Relaxed structures: In6PAs3Sb2

In In6PAs3Sb2, one In atom in 12 (next to 4 As) was replaced by Zn, Cd or Pb. All runs used one cell of 24 atoms, in which the atoms and the lattice relaxed.

In6PAs3Sb2 (P-4m2), relaxed in HSE06:
{"group": "P-4m2", "cell": {"a": 4.397, "c": 18.622}, "sites": [["As", "1a", 0, 0, 0], ["As", "2f", 0.5, 0.5, 0.1606], ["In", "2g", 0, 0.5, 0.2413], ["In", "2g", 0, 0.5, 0.5755], ["In", "2g", 0, 0.5, 0.9197], ["P", "1c", 0.5, 0.5, 0.5], ["Sb", "2e", 0, 0, 0.3329]]}

Zn substituting for In (next to 4 As) in In6PAs3Sb2 (P-4m2), 1 in 12, relaxed in r2SCAN:
24
Lattice="-4.3504 4.3573 0 -4.3504 -4.3573 0 4.3504 0 18.6838" pbc="T T T"
As -4.35 -4.256 0.111
As -4.35 -0.101 0.111
Zn -4.35 -2.179 1.477
In -4.35 2.179 1.475
As -2.276 -2.179 2.876
As -2.075 2.179 2.876
In -6.526 0 4.356
In -2.175 0 4.356
Sb -4.35 0.012 6.151
Sb 0 -0.012 6.151
In -4.35 -2.179 7.885
In -4.35 2.179 7.91
P -2.181 -2.179 9.327
P -2.169 2.179 9.327
In -2.175 0 10.752
In 2.175 0 10.752
Sb -4.35 0.008 12.495
Sb 0 -0.008 12.495
In 0 2.179 14.245
In 0 -2.179 14.271
As -2.185 -2.179 15.756
As -2.165 2.179 15.756
In -2.175 0 17.305
In 2.175 0 17.305

Zn substituting for In (next to 4 As) in In6PAs3Sb2 (P-4m2), 1 in 12, relaxed in PBEsol:
24
Lattice="-4.332 4.3357 0 -4.332 -4.3357 0 4.332 0 18.5923" pbc="T T T"
As -4.332 -4.229 0.119
As -4.332 -0.107 0.119
Zn -4.332 -2.168 1.475
In -4.332 2.168 1.473
As -2.273 -2.168 2.858
As -2.059 2.168 2.858
In -6.498 0 4.339
In -2.166 0 4.339
Sb -4.332 0.015 6.119
Sb 0 -0.015 6.119
In -4.332 -2.168 7.844
In -4.332 2.168 7.878
P -2.174 -2.168 9.278
P -2.158 2.168 9.278
In -2.166 0 10.692
In 2.166 0 10.692
Sb -4.332 0.011 12.429
Sb 0 -0.011 12.429
In 0 -2.168 14.203
In 0 2.168 14.168
As -2.178 -2.168 15.68
As -2.154 2.168 15.68
In -2.166 0 17.222
In 2.166 0 17.222

Zn substituting for In (next to 4 As) in In6PAs3Sb2 (P-4m2), 1 in 12, relaxed in HSE06:
24
Lattice="-4.3506 4.3573 0 -4.3506 -4.3573 0 4.3506 0 18.689" pbc="T T T"
As -4.351 -4.269 0.098
As -4.351 -0.088 0.098
Zn -4.351 -2.179 1.477
In -4.351 2.179 1.476
As -2.263 -2.179 2.895
As -2.087 2.179 2.895
In -6.526 0 4.371
In -2.175 0 4.371
Sb -4.351 0.01 6.166
Sb 0 -0.01 6.166
In -4.351 -2.179 7.896
In -4.351 2.179 7.918
P -2.18 -2.179 9.333
P -2.171 2.179 9.333
In -2.175 0 10.756
In 2.175 0 10.756
Sb -4.351 0.007 12.492
Sb 0 -0.007 12.492
In 0 2.179 14.241
In 0 -2.179 14.261
As -2.183 -2.179 15.747
As -2.168 2.179 15.747
In -2.175 0 17.298
In 2.175 0 17.298

Cd substituting for In (next to 4 As) in In6PAs3Sb2 (P-4m2), 1 in 12, relaxed in r2SCAN:
24
Lattice="-4.3773 4.3862 0 -4.3773 -4.3862 0 4.3773 0 18.7899" pbc="T T T"
As -4.377 -4.384 0.005
As -4.377 -0.002 0.005
Cd -4.377 -2.193 1.49
In -4.377 2.193 1.481
As -2.185 -2.193 3.001
As -2.192 2.193 3.001
In -6.566 0 4.467
In -2.189 0 4.467
Sb -4.377 -0.01 6.249
Sb 0 0.01 6.249
In -4.377 -2.193 7.991
In -4.377 2.193 7.969
P -2.183 -2.193 9.4
P -2.194 2.193 9.4
In -2.189 0 10.813
In 2.189 0 10.813
Sb -4.377 -0.009 12.545
Sb 0 0.009 12.545
In 0 -2.193 14.28
In 0 2.193 14.308
As -2.178 -2.193 15.784
As -2.2 2.193 15.784
In -2.189 0 17.322
In 2.189 0 17.322

Cd substituting for In (next to 4 As) in In6PAs3Sb2 (P-4m2), 1 in 12, relaxed in PBEsol:
24
Lattice="-4.3557 4.3636 0 -4.3557 -4.3636 0 4.3557 0 18.7037" pbc="T T T"
As -4.356 -4.352 0.015
As -4.356 -0.011 0.015
Cd -4.356 -2.182 1.487
In -4.356 2.182 1.477
As -2.184 -2.182 2.981
As -2.172 2.182 2.981
In -6.534 0 4.447
In -2.178 0 4.447
Sb -4.356 -0.009 6.218
Sb 0 0.009 6.218
In -4.356 2.182 7.936
In -4.356 -2.182 7.957
P -2.172 -2.182 9.355
P -2.183 2.182 9.355
In -2.178 0 10.758
In 2.178 0 10.758
Sb -4.356 -0.009 12.484
Sb 0 0.009 12.484
In 0 -2.182 14.213
In 0 2.182 14.241
As -2.167 -2.182 15.713
As -2.189 2.182 15.713
In -2.178 0 17.244
In 2.178 0 17.244

Cd substituting for In (next to 4 As) in In6PAs3Sb2 (P-4m2), 1 in 12, relaxed in HSE06:
24
Lattice="-4.3751 4.3846 0 -4.3751 -4.3846 0 4.3751 0 18.7857" pbc="T T T"
As -4.375 0.001 0
As 0 -0.001 0
Cd -4.375 -2.192 1.491
In -4.375 2.192 1.481
As -2.18 -2.192 3.011
As -2.195 2.192 3.011
In -6.563 0 4.474
In -2.188 0 4.474
Sb -4.375 -0.011 6.255
Sb 0 0.011 6.255
In -4.375 -2.192 7.994
In -4.375 2.192 7.971
P -2.182 -2.192 9.4
P -2.193 2.192 9.4
In -2.188 0 10.812
In 2.188 0 10.812
Sb -4.375 -0.009 12.537
Sb 0 0.009 12.537
In 0 -2.192 14.268
In 0 2.192 14.297
As -2.176 -2.192 15.771
As -2.199 2.192 15.771
In -2.188 0 17.311
In 2.188 0 17.311

Pb substituting for In (next to 4 As) in In6PAs3Sb2 (P-4m2), 1 in 12, relaxed in r2SCAN:
24
Lattice="-4.4329 4.4284 0 -4.4329 -4.4284 0 4.4329 0 18.7912" pbc="T T T"
Pb -4.433 -2.214 1.513
In -4.433 2.214 1.499
As -2.117 -2.214 3.103
As -2.316 2.214 3.103
In -6.649 0 4.599
In -2.216 0 4.599
Sb -4.433 -0.025 6.307
Sb 0 0.025 6.307
In -4.433 -2.214 8.047
In -4.433 2.214 7.992
P -2.202 -2.214 9.414
P -2.231 2.214 9.414
In -2.216 0 10.813
In 2.216 0 10.813
Sb -4.433 -0.018 12.52
Sb 0 0.018 12.52
In 0 -2.214 14.199
In 0 2.214 14.256
As -2.194 -2.214 15.722
As -2.239 2.214 15.722
In -2.216 0 17.212
In 2.216 0 17.212
As 0 0.089 18.699
As 0 4.34 18.699

Pb substituting for In (next to 4 As) in In6PAs3Sb2 (P-4m2), 1 in 12, relaxed in PBEsol:
24
Lattice="-4.409 4.4098 0 -4.409 -4.4098 0 4.409 0 18.6995" pbc="T T T"
Pb -4.409 -2.205 1.507
In -4.409 2.205 1.493
As -2.114 -2.205 3.086
As -2.295 2.205 3.086
In -6.613 0 4.578
In -2.204 0 4.578
Sb -4.409 -0.024 6.28
Sb 0 0.024 6.28
In -4.409 -2.205 8.012
In -4.409 2.205 7.957
P -2.19 -2.205 9.368
P -2.219 2.205 9.368
In -2.204 0 10.754
In 2.205 0 10.754
Sb -4.409 -0.019 12.456
Sb 0 0.019 12.456
In 0 -2.205 14.125
In 0 2.205 14.183
As -2.183 -2.205 15.645
As -2.226 2.205 15.645
In -2.204 0 17.126
In 2.204 0 17.126
As 0 0.081 18.615
As 0 4.329 18.615

Pb substituting for In (next to 4 As) in In6PAs3Sb2 (P-4m2), 1 in 12, relaxed in HSE06:
24
Lattice="-4.4283 4.424 0 -4.4283 -4.424 0 4.4283 0 18.7895" pbc="T T T"
Pb -4.428 -2.212 1.515
In -4.428 2.212 1.502
As -2.121 -2.212 3.102
As -2.307 2.212 3.102
In -6.642 0 4.603
In -2.214 0 4.603
Sb -4.428 -0.023 6.309
Sb 0 0.023 6.309
In -4.428 -2.212 8.044
In -4.428 2.212 7.992
P -2.201 -2.212 9.413
P -2.227 2.212 9.413
In -2.214 0 10.811
In 2.214 0 10.811
Sb -4.428 -0.017 12.516
Sb 0 0.017 12.516
In 0 -2.212 14.194
In 0 2.212 14.248
As -2.193 -2.212 15.717
As -2.236 2.212 15.717
In -2.214 0 17.209
In 2.214 0 17.209
As 0 0.083 18.703
As 0 4.341 18.703
